Relaxed structures: Hf5Sn3

One point defect at a time was put into Hf5Sn3: Sn interstitial; B interstitial. The perfect cell has 32 atoms. Its lattice was held, and the atoms relaxed.

Hf5Sn3 (P63/mcm), relaxed in r2SCAN (our DFT code):
{"group": "P6_3/mcm", "cell": {"a": 8.403, "c": 5.713}, "sites": [["Hf", "4d", "1/3", "2/3", 0], ["Hf", "6g", 0, 0.2456, 0.75], ["Sn", "6g", 0, 0.3928, 0.25]]}

Hf5Sn3 (P63/mcm), relaxed in PBEsol (our DFT code):
{"group": "P6_3/mcm", "cell": {"a": 8.343, "c": 5.664}, "sites": [["Hf", "4d", "1/3", "2/3", 0], ["Hf", "6g", 0, 0.2447, 0.75], ["Sn", "6g", 0, 0.3934, 0.25]]}

Hf5Sn3 (P63/mcm), relaxed in BEEF-vdW (VASP):
{"group": "P6_3/mcm", "cell": {"a": 8.447, "c": 5.733}, "sites": [["Hf", "4d", "1/3", "2/3", 0], ["Hf", "6g", 0, 0.243, 0.25], ["Sn", "6g", 0, 0.394, 0.75]]}

Hf5Sn3 (P63/mcm), relaxed in r2SCAN+rVV10 (our DFT code):
{"group": "P6_3/mcm", "cell": {"a": 8.375, "c": 5.688}, "sites": [["Hf", "4d", "1/3", "2/3", 0], ["Hf", "6g", 0, 0.245, 0.75], ["Sn", "6g", 0, 0.3931, 0.25]]}

A neutral Sn interstitial in Hf5Sn3 (P63/mcm), 32-atom cell, relaxed in r2SCAN (our DFT code):
{"group": "P-31m", "cell": {"a": 8.403, "c": 11.425}, "sites": [["Hf", "2c", "1/3", "2/3", 0], ["Hf", "2d", "1/3", "2/3", 0.5], ["Hf", "4h", "1/3", "2/3", 0.2506], ["Hf", "6k", 0, 0.2399, 0.6227], ["Hf", "6k", 0, 0.2656, 0.1404], ["Sn", "1a", 0, 0, 0], ["Sn", "6k", 0, 0.3871, 0.8766], ["Sn", "6k", 0, 0.3967, 0.3786]]}

A neutral Sn interstitial in Hf5Sn3 (P63/mcm), 32-atom cell, relaxed in PBEsol (our DFT code):
{"group": "P-31m", "cell": {"a": 8.343, "c": 11.329}, "sites": [["Hf", "2c", "1/3", "2/3", 0], ["Hf", "2d", "1/3", "2/3", 0.5], ["Hf", "4h", "1/3", "2/3", 0.2504], ["Hf", "6k", 0, 0.2388, 0.6227], ["Hf", "6k", 0, 0.266, 0.141], ["Sn", "1a", 0, 0, 0], ["Sn", "6k", 0, 0.3864, 0.877], ["Sn", "6k", 0, 0.3973, 0.3789]]}

A neutral Sn interstitial in Hf5Sn3 (P63/mcm), 32-atom cell, relaxed in BEEF-vdW (VASP):
{"group": "P-31m", "cell": {"a": 8.447, "c": 11.466}, "sites": [["Hf", "2c", "1/3", "2/3", 0], ["Hf", "2d", "1/3", "2/3", 0.5], ["Hf", "4h", "1/3", "2/3", 0.2504], ["Hf", "6k", 0, 0.2373, 0.6227], ["Hf", "6k", 0, 0.2658, 0.1416], ["Sn", "1a", 0, 0, 0], ["Sn", "6k", 0, 0.3866, 0.8771], ["Sn", "6k", 0, 0.3979, 0.379]]}

A neutral Sn interstitial in Hf5Sn3 (P63/mcm), 32-atom cell, relaxed in r2SCAN+rVV10 (our DFT code):
{"group": "P-31m", "cell": {"a": 8.375, "c": 11.377}, "sites": [["Hf", "2c", "1/3", "2/3", 0], ["Hf", "2d", "1/3", "2/3", 0.5], ["Hf", "4h", "1/3", "2/3", 0.2506], ["Hf", "6k", 0, 0.2395, 0.6228], ["Hf", "6k", 0, 0.2656, 0.1404], ["Sn", "1a", 0, 0, 0], ["Sn", "6k", 0, 0.387, 0.8767], ["Sn", "6k", 0, 0.3969, 0.3787]]}

A neutral B interstitial in Hf5Sn3 (P63/mcm), 32-atom cell, relaxed in r2SCAN (our DFT code):
{"group": "P-31m", "cell": {"a": 8.403, "c": 11.425}, "sites": [["B", "1a", 0, 0, 0], ["Hf", "2c", "1/3", "2/3", 0], ["Hf", "2d", "1/3", "2/3", 0.5], ["Hf", "4h", "1/3", "2/3", 0.2514], ["Hf", "6k", 0, 0.2341, 0.1222], ["Hf", "6k", 0, 0.2431, 0.6231], ["Sn", "6k", 0, 0.3925, 0.374], ["Sn", "6k", 0, 0.3987, 0.8748]]}

A neutral B interstitial in Hf5Sn3 (P63/mcm), 32-atom cell, relaxed in PBEsol (our DFT code):
{"group": "P-31m", "cell": {"a": 8.343, "c": 11.329}, "sites": [["B", "1a", 0, 0, 0], ["Hf", "2c", "1/3", "2/3", 0], ["Hf", "2d", "1/3", "2/3", 0.5], ["Hf", "4h", "1/3", "2/3", 0.2512], ["Hf", "6k", 0, 0.2343, 0.1228], ["Hf", "6k", 0, 0.2423, 0.6228], ["Sn", "6k", 0, 0.3931, 0.3739], ["Sn", "6k", 0, 0.3986, 0.875]]}

A neutral B interstitial in Hf5Sn3 (P63/mcm), 32-atom cell, relaxed in BEEF-vdW (VASP):
{"group": "P-31m", "cell": {"a": 8.447, "c": 11.466}, "sites": [["B", "1a", 0, 0, 0], ["Hf", "2c", "1/3", "2/3", 0], ["Hf", "2d", "1/3", "2/3", 0.5], ["Hf", "4h", "1/3", "2/3", 0.2512], ["Hf", "6k", 0, 0.2332, 0.1225], ["Hf", "6k", 0, 0.2408, 0.623], ["Sn", "6k", 0, 0.3936, 0.374], ["Sn", "6k", 0, 0.3988, 0.8749]]}

A neutral B interstitial in Hf5Sn3 (P63/mcm), 32-atom cell, relaxed in r2SCAN+rVV10 (our DFT code):
{"group": "P-31m", "cell": {"a": 8.375, "c": 11.377}, "sites": [["B", "1a", 0, 0, 0], ["Hf", "2c", "1/3", "2/3", 0], ["Hf", "2d", "1/3", "2/3", 0.5], ["Hf", "4h", "1/3", "2/3", 0.2513], ["Hf", "6k", 0, 0.2345, 0.1226], ["Hf", "6k", 0, 0.2426, 0.6231], ["Sn", "6k", 0, 0.3929, 0.374], ["Sn", "6k", 0, 0.3986, 0.8749]]}
